Relaxed structures: CuAlSnSe4

In CuAlSnSe4, every Al atom was replaced by Ga or In. Each began in the structure of CuAlSnSe4, and the atoms and the lattice relaxed within its symmetry.

CuAlSnSe4 (I-4), relaxed in r2SCAN (our DFT code):
{"group": "I-4", "cell": {"a": 5.609, "c": 11.186}, "sites": [["Al", "2b", 0, 0, 0.5], ["Cu", "2a", 0, 0, 0], ["Se", "8g", 0.2287, 0.2679, 0.3769], ["Sn", "2d", 0, 0.5, 0.75]]}

CuGaSnSe4 (I-4), relaxed in r2SCAN (our DFT code):
{"group": "I-4", "cell": {"a": 5.609, "c": 11.19}, "sites": [["Cu", "2a", 0, 0, 0], ["Ga", "2b", 0, 0, 0.5], ["Se", "8g", 0.2287, 0.7294, 0.1243], ["Sn", "2d", 0, 0.5, 0.75]]}

CuInSnSe4 (I-4), relaxed in r2SCAN (our DFT code):
{"group": "I-4", "cell": {"a": 5.778, "c": 11.353}, "sites": [["Cu", "2a", 0, 0, 0], ["In", "2b", 0, 0, 0.5], ["Se", "8g", 0.22, 0.749, 0.1292], ["Sn", "2d", 0, 0.5, 0.75]]}

CuInSnSe4 (I-4), relaxed in PBEsol (our DFT code):
{"group": "I-4", "cell": {"a": 5.682, "c": 11.279}, "sites": [["Cu", "2a", 0, 0, 0], ["In", "2b", 0, 0, 0.5], ["Se", "8g", 0.21, 0.7432, 0.131], ["Sn", "2d", 0, 0.5, 0.75]]}

CuInSnSe4 (I-4), relaxed in HSE06 (VASP):
{"group": "I-4", "cell": {"a": 5.822, "c": 11.3}, "sites": [["Cu", "2a", 0, 0, 0], ["In", "2b", 0, 0, 0.5], ["Se", "8g", 0.227, 0.749, 0.1299], ["Sn", "2d", 0, 0.5, 0.75]]}

CuGaSnSe4 (I-4), held on the lattice of CuAlSnSe4, relaxed in r2SCAN (our DFT code):
{"group": "I-4", "cell": {"a": 5.609, "c": 11.184}, "sites": [["Cu", "2a", 0, 0, 0], ["Ga", "2b", 0, 0, 0.5], ["Se", "8g", 0.2286, 0.7293, 0.1243], ["Sn", "2d", 0, 0.5, 0.75]]}

CuGaSnSe4 (I-4), held on the lattice of CuAlSnSe4, relaxed in PBEsol (our DFT code):
{"group": "I-4", "cell": {"a": 5.518, "c": 11.151}, "sites": [["Cu", "2a", 0, 0, 0], ["Ga", "2b", 0, 0, 0.5], ["Se", "8g", 0.2187, 0.724, 0.1258], ["Sn", "2d", 0, 0.5, 0.75]]}

CuGaSnSe4 (I-4), held on the lattice of CuAlSnSe4, relaxed in HSE06 (VASP):
{"group": "I-4", "cell": {"a": 5.651, "c": 11.094}, "sites": [["Cu", "2a", 0, 0, 0], ["Ga", "2b", 0, 0, 0.5], ["Se", "8g", 0.2294, 0.266, 0.3744], ["Sn", "2d", 0, 0.5, 0.75]]}
